Trigonal Eu3Al2Ge4O14 from first principles

The starting structure is that of Pb3Ga2Ge4O14 (P321), with Pb replaced by Eu, and Ga replaced by Al.

Method
VASP relaxed the atoms and the lattice in PBE+U, with PBE PAW potentials (O, Al, Ge_d, Eu), a 520 eV cutoff, Gaussian smearing of 0.05 eV, U = 6 eV on Eu f and 3×3×5 k-points along the computed cell's own vectors. The spins are collinear and spin–orbit coupling is left out, so no moment has an orbital part. An atom's moment is the part within a sphere round it, so the atoms' moments needn't add up to the cell's. In a test, a search of spin orders like the one below ended with antiparallel spins for three in four known antiferromagnets, and with parallel ones for seven in eight ferromagnets.

Computing times, on virtual CPUs of a shared Intel Xeon server
Method | k-points | Work | Runs | Total CPU time
PBE+U (VASP) | 3×3×5 | 1 cell of 23 atoms, relaxed | 4 | 4.5 h
A total includes any relaxation, mostly from another method's geometry, and further runs for band edges, spin states, other properties or references, whose cells and meshes can differ.

The PBE+U formation energy is against the pure elements, each relaxed by the same method. It includes the fitted corrections of Wang et al. (2021) that the Materials Project uses: −0.687 eV for each O. In a test on known compounds, such values lay typically 0.05 eV per atom from measured enthalpies, and over 0.18 in one case of ten. It doesn't show whether the crystal is stable against other compounds.

Structure
The crystal is trigonal (P321). Its 23-atom cell in extended XYZ format, in Å:
23
Lattice="8.378 0 0 -4.189 7.2556 0 0 0 4.9989" pbc="T T T"
O 4.189 2.419 4.145
O 1.604 5.121 3.311
O -1.048 6.084 3.311
O 2.794 6.596 1.161
O 0.127 1.538 1.161
O 5.793 2.134 1.688
O 6.983 0.659 3.838
O 3.141 1.172 1.688
O 3.633 3.95 1.688
O -2.921 6.377 1.161
O 4.316 5.718 3.838
O -0.556 3.306 3.311
O 0 4.837 0.854
O 1.268 0.879 3.838
Al 4.189 2.419 2.434
Al 0 4.837 2.565
Ge 2.072 0 2.499
Ge 0 0 0
Ge -1.036 1.794 2.499
Ge 3.153 5.462 2.499
Eu 4.776 0 0
Eu -2.388 4.136 0
Eu 1.801 3.12 0

Spin moments in μB, in the same order of atoms:
PBE+U: −0.02 −0.01 −0.01 0.00 0.00 −0.01 0.00 −0.01 −0.01 0.00 0.00 −0.01 −0.02 0.00 0.00 0.00 0.00 0.00 0.00 0.00 6.73 6.73 6.73

Results
Net spin moment of the 23-atom cell: PBE+U gives 21.00 μB
Formation energy: PBE+U gives −2.783 eV/atom
Volume: PBE+U gives 13.21 Å³ per atom

In PBE+U the state given has parallel spins, and a gap at the computed k-points. Its spins started with sizes of 7 μB on Eu. The crystal was first relaxed from a start with parallel spins, and one other pattern of signs was then tried at that geometry. The first state is the one given. The other had antiparallel spins that don't cancel, with a net moment of 7.00 μB for this cell, and lay within 1 meV per atom of Eu of it, above or below. So small a difference leaves the true order open. The relaxation kept the symmetry of the atoms and their starting spins. Any distortions of under 0.02 Å were then averaged out.